Relaxed structures: Ni5GaSe8

In Ni5GaSe8, one Se atom in 16 (next to 1 Ga and 3 Ni) was replaced by N or P. All runs used one cell of 28 atoms, in which the atoms and the lattice relaxed.

N substituting for Se (next to 1 Ga and 3 Ni) in Ni5GaSe8 (I-4m2), 1 in 16, relaxed in r2SCAN:
28
Lattice="-4.9673 0 4.9673 -4.9854 -0.0045 -4.9854 -0.0045 -9.9722 -0.0045" pbc="T T T"
Se -6.096 -3.897 -3.872
Se -3.775 -6.152 -3.775
Ni -3.713 -3.763 -3.713
Se -3.653 -1.368 -3.653
Ga -7.459 -2.481 -2.491
Ga -2.088 -7.088 -2.088
Se -6.46 -6.319 -1.492
Ni -6.271 -8.645 -1.303
Ni -1.255 -3.971 -1.255
Se -3.651 -3.739 -1.335
Se -1.332 -1.475 -1.332
Ni -3.692 -1.287 -1.274
Se -3.787 -8.749 -1.183
Se -8.839 -3.897 -1.129
Se -6.084 -1.064 -1.116
N -0.975 -6.003 -0.975
Ni -5.077 -5.057 -0.11
Ni -0.032 -0.062 -0.032
Ni -1.266 -6.248 1.044
Se -3.868 -1.113 1.099
Se -6.15 -8.749 1.18
Ni -3.758 -8.702 1.209
Se -1.355 -8.631 1.249
Se -3.722 -6.318 1.245
Se -6.303 -3.739 1.316
Ni -6.242 -1.287 1.276
Se -3.718 -8.631 3.613
Ni -3.923 -6.248 3.701

N substituting for Se (next to 1 Ga and 3 Ni) in Ni5GaSe8 (I-4m2), 1 in 16, relaxed in PBEsol:
28
Lattice="-4.9197 0 4.9197 -4.9496 -0.0145 -4.9496 -0.0144 -9.8865 -0.0144" pbc="T T T"
Se -6.039 -3.883 -3.854
Se -3.765 -6.117 -3.765
Ni -3.691 -3.741 -3.691
Se -3.628 -1.369 -3.628
Ga -7.396 -2.458 -2.476
Ga -2.068 -7.019 -2.068
Se -6.423 -6.273 -1.503
Ni -6.225 -8.582 -1.306
Se -3.619 -3.702 -1.334
Se -1.325 -1.479 -1.325
Ni -3.664 -1.274 -1.27
Se -3.781 -8.691 -1.195
Ni -1.247 -3.942 -1.247
Se -8.773 -3.883 -1.12
Se -6.02 -1.044 -1.1
N -0.953 -5.937 -0.953
Ni -5.046 -5.02 -0.126
Ni -0.034 -0.07 -0.034
Ni -1.259 -6.197 1.024
Se -6.115 -8.691 1.139
Se -3.847 -1.091 1.072
Ni -3.741 -8.634 1.178
Se -1.358 -8.558 1.231
Se -3.692 -6.272 1.228
Se -6.254 -3.702 1.3
Ni -6.19 -1.274 1.256
Se -3.689 -8.558 3.562
Ni -3.896 -6.197 3.66

N substituting for Se (next to 1 Ga and 3 Ni) in Ni5GaSe8 (I-4m2), 1 in 16, relaxed in HSE06:
28
Lattice="-4.9053 0 4.9053 -4.9855 -0.0234 -4.9855 -0.0234 -9.9914 -0.0234" pbc="T T T"
Se -6.069 -3.911 -3.856
Se -3.75 -6.137 -3.75
Ni -3.699 -3.791 -3.699
Se -3.634 -1.424 -3.634
Ga -7.419 -2.447 -2.514
Ga -2.081 -7.049 -2.081
Se -6.513 -6.363 -1.608
Ni -6.274 -8.649 -1.369
Se -3.638 -3.826 -1.344
Se -1.347 -1.564 -1.347
Ni -3.678 -1.326 -1.292
Se -3.77 -8.722 -1.215
Ni -1.234 -4.013 -1.234
Se -8.761 -3.911 -1.163
Se -6.037 -1.032 -1.132
N -0.962 -5.987 -0.962
Ni -5.099 -5.137 -0.194
Ni -0.042 -0.101 -0.042
Ni -1.268 -6.241 0.998
Se -6.12 -8.722 1.135
Ni -3.757 -8.714 1.148
Se -3.847 -1.094 1.058
Se -1.37 -8.643 1.191
Se -3.741 -6.349 1.164
Ni -6.197 -1.326 1.227
Se -6.25 -3.826 1.267
Se -3.714 -8.643 3.535
Ni -3.907 -6.241 3.637

N substituting for Se (next to 1 Ga and 3 Ni) in Ni5GaSe8 (I-4m2), 1 in 16, relaxed in HSE12s:
28
Lattice="-4.8787 0 4.8787 -5.0449 -0.0271 -5.0449 -0.0271 -10.0984 -0.0271" pbc="T T T"
Se -6.126 -3.933 -3.885
Se -3.758 -6.185 -3.758
Ni -3.736 -3.875 -3.736
Se -3.662 -1.511 -3.662
Ga -7.477 -2.394 -2.598
Ga -2.068 -7.045 -2.068
Se -6.592 -6.449 -1.714
Ni -6.314 -8.706 -1.435
Se -3.633 -4.079 -1.394
Se -1.41 -1.682 -1.41
Ni -3.725 -1.376 -1.339
Se -3.755 -8.656 -1.222
Ni -1.219 -4.098 -1.219
Se -8.763 -3.933 -1.247
Se -6.072 -0.993 -1.194
N -0.942 -6.01 -0.942
Ni -5.128 -5.292 -0.25
Ni -0.08 -0.1 -0.08
Ni -1.244 -6.275 0.964
Se -3.871 -1.089 1.007
Ni -3.772 -8.788 1.107
Se -6.1 -8.656 1.124
Se -1.362 -8.695 1.108
Se -3.751 -6.439 1.128
Se -6.273 -4.079 1.245
Ni -6.217 -1.376 1.154
Se -3.771 -8.695 3.517
Ni -3.914 -6.275 3.635

P substituting for Se (next to 1 Ga and 3 Ni) in Ni5GaSe8 (I-4m2), 1 in 16, relaxed in r2SCAN:
28
Lattice="-5.0288 0 5.0288 -5.0388 -0.0109 -5.0388 -0.0109 -10.0586 -0.0109" pbc="T T T"
Se -3.89 -6.185 -3.89
Se -6.163 -3.92 -3.911
Ni -3.751 -3.776 -3.751
Se -3.697 -1.369 -3.697
Ga -2.394 -7.435 -2.394
Se -6.419 -6.382 -1.39
Se -3.681 -3.73 -1.351
Se -1.355 -1.377 -1.355
Ni -6.348 -8.762 -1.32
Ni -1.275 -3.825 -1.275
Ni -3.751 -1.305 -1.296
Se -3.909 -8.916 -1.173
Se -8.94 -3.92 -1.134
Se -6.171 -1.125 -1.142
P -1.036 -6.079 -1.036
Ni -5.057 -5.054 -0.028
Ni -0.013 -0.011 -0.013
Se -6.202 -8.916 1.12
Se -3.918 -1.134 1.111
Ni -3.789 -8.78 1.24
Ni -1.287 -6.303 1.218
Se -1.376 -8.699 1.299
Se -3.711 -6.378 1.318
Se -6.38 -3.73 1.348
Ni -6.325 -1.305 1.278
Ga -2.524 -2.506 2.505
Se -3.729 -8.699 3.653
Ni -3.811 -6.303 3.742

P substituting for Se (next to 1 Ga and 3 Ni) in Ni5GaSe8 (I-4m2), 1 in 16, relaxed in PBEsol:
28
Lattice="-4.9857 0 4.9857 -4.9946 -0.0113 -4.9946 -0.0113 -9.9761 -0.0113" pbc="T T T"
Se -3.868 -6.13 -3.868
Se -6.097 -3.902 -3.888
Ni -3.722 -3.749 -3.722
Se -3.665 -1.362 -3.665
Ga -2.365 -7.37 -2.365
Se -6.362 -6.332 -1.376
Ni -6.291 -8.695 -1.306
Ni -1.263 -3.789 -1.263
Se -3.646 -3.692 -1.344
Se -1.347 -1.369 -1.347
Ni -3.721 -1.29 -1.285
Se -3.889 -8.856 -1.158
Se -8.873 -3.902 -1.112
Se -6.105 -1.103 -1.12
P -1.012 -6.015 -1.012
Ni -5.012 -5.011 -0.026
Ni -0.015 -0.01 -0.015
Se -6.144 -8.856 1.097
Se -3.898 -1.112 1.087
Ni -3.762 -8.713 1.224
Ni -1.274 -6.253 1.213
Se -1.37 -8.627 1.292
Se -3.673 -6.332 1.313
Se -6.33 -3.692 1.34
Ni -6.27 -1.29 1.264
Ga -2.503 -2.483 2.483
Se -3.693 -8.627 3.615
Ni -3.773 -6.253 3.712

P substituting for Se (next to 1 Ga and 3 Ni) in Ni5GaSe8 (I-4m2), 1 in 16, relaxed in HSE06:
28
Lattice="-5.0125 0 5.0125 -5.0309 -0.0188 -5.0309 -0.0188 -10.0087 -0.0188" pbc="T T T"
Se -3.889 -6.152 -3.889
Se -6.145 -3.912 -3.916
Ni -3.743 -3.768 -3.743
Se -3.686 -1.385 -3.686
Ga -2.385 -7.394 -2.385
Se -6.425 -6.367 -1.413
Se -3.67 -3.724 -1.356
Se -1.367 -1.383 -1.367
Ni -6.349 -8.717 -1.337
Ni -1.274 -3.797 -1.274
Ni -3.743 -1.31 -1.298
Se -3.911 -8.875 -1.174
Se -8.929 -3.912 -1.132
Se -6.15 -1.111 -1.137
P -1.026 -6.041 -1.026
Ni -5.052 -5.041 -0.039
Ni -0.02 -0.018 -0.02
Se -6.186 -8.875 1.102
Se -3.914 -1.125 1.098
Ni -3.789 -8.731 1.224
Ni -1.288 -6.269 1.22
Se -1.392 -8.649 1.284
Se -3.704 -6.344 1.309
Se -6.368 -3.724 1.343
Ni -6.311 -1.31 1.27
Ga -2.513 -2.49 2.499
Se -3.728 -8.649 3.621
Ni -3.792 -6.269 3.724

P substituting for Se (next to 1 Ga and 3 Ni) in Ni5GaSe8 (I-4m2), 1 in 16, relaxed in HSE12s:
28
Lattice="-4.9352 0 4.9352 -4.9735 0.0113 -4.9735 0.0117 -10.342 0.0117" pbc="T T T"
Se -3.851 -6.252 -3.851
Ni -3.685 -3.912 -3.685
Se -3.627 -1.523 -3.627
Ga -2.369 -7.538 -2.369
Se -6.321 -6.52 -1.385
Se -1.35 -1.498 -1.35
Ni -6.237 -8.919 -1.302
Se -3.584 -4.008 -1.299
Ni -3.713 -1.4 -1.284
Se -3.823 -9.047 -1.163
Ni -1.231 -3.964 -1.231
Se -6.087 -1.122 -1.152
P -1.012 -6.196 -1.012
Ni -4.943 -5.287 -0.007
Ni -0.015 -0.016 -0.015
Se -6.098 -9.047 1.112
Se -1.123 -4.035 1.129
Se -3.868 -1.114 1.067
Ni -3.703 -8.961 1.232
Ni -1.254 -6.435 1.232
Ni -6.219 -1.4 1.222
Se -1.327 -8.889 1.293
Se -3.601 -6.537 1.335
Se -6.234 -4.008 1.351
Ga -2.502 -2.519 2.433
Se -3.643 -8.889 3.609
Ni -3.704 -6.435 3.682
Se -3.806 -4.035 3.812
